Relaxed structures: PdSbTe

In PdSbTe, one Pd atom in 8 was replaced by Co or Pt. All runs used one cell of 24 atoms, in which the atoms and the lattice relaxed.

Co substituting for Pd in PdSbTe (P213), 1 in 8, relaxed in PBE (VASP):
{"group": "R3", "cell": {"a": 9.316, "c": 22.862}, "sites": [["Co", "3a", 0, 0, 0.0007], ["Pd", "3a", 0, 0, 0.5022], ["Pd", "9b", 0.0025, 0.4985, 0.4993], ["Pd", "9b", 0.0025, 0.497, 0.9997], ["Sb", "3a", 0, 0, 0.3135], ["Sb", "3a", 0, 0, 0.8131], ["Sb", "9b", 0.0838, 0.4139, 0.2289], ["Sb", "9b", 0.0969, 0.4268, 0.7263], ["Te", "3a", 0, 0, 0.187], ["Te", "3a", 0, 0, 0.6862], ["Te", "9b", 0.0016, 0.7623, 0.9404], ["Te", "9b", 0.0022, 0.7513, 0.4378]]}

Pt substituting for Pd in PdSbTe (P213), 1 in 8, relaxed in PBE (VASP):
{"group": "R3", "cell": {"a": 9.383, "c": 23.013}, "sites": [["Pd", "3a", 0, 0, 0.5018], ["Pd", "9b", 0.0026, 0.4972, 0.9993], ["Pd", "9b", 0.0026, 0.498, 0.4993], ["Pt", "3a", 0, 0, 0.0026], ["Sb", "3a", 0, 0, 0.3135], ["Sb", "3a", 0, 0, 0.813], ["Sb", "9b", 0.0848, 0.4162, 0.729], ["Sb", "9b", 0.0851, 0.4143, 0.2286], ["Te", "3a", 0, 0, 0.1873], ["Te", "3a", 0, 0, 0.6865], ["Te", "9b", 0.0006, 0.7515, 0.9377], ["Te", "9b", 0.0024, 0.751, 0.4378]]}
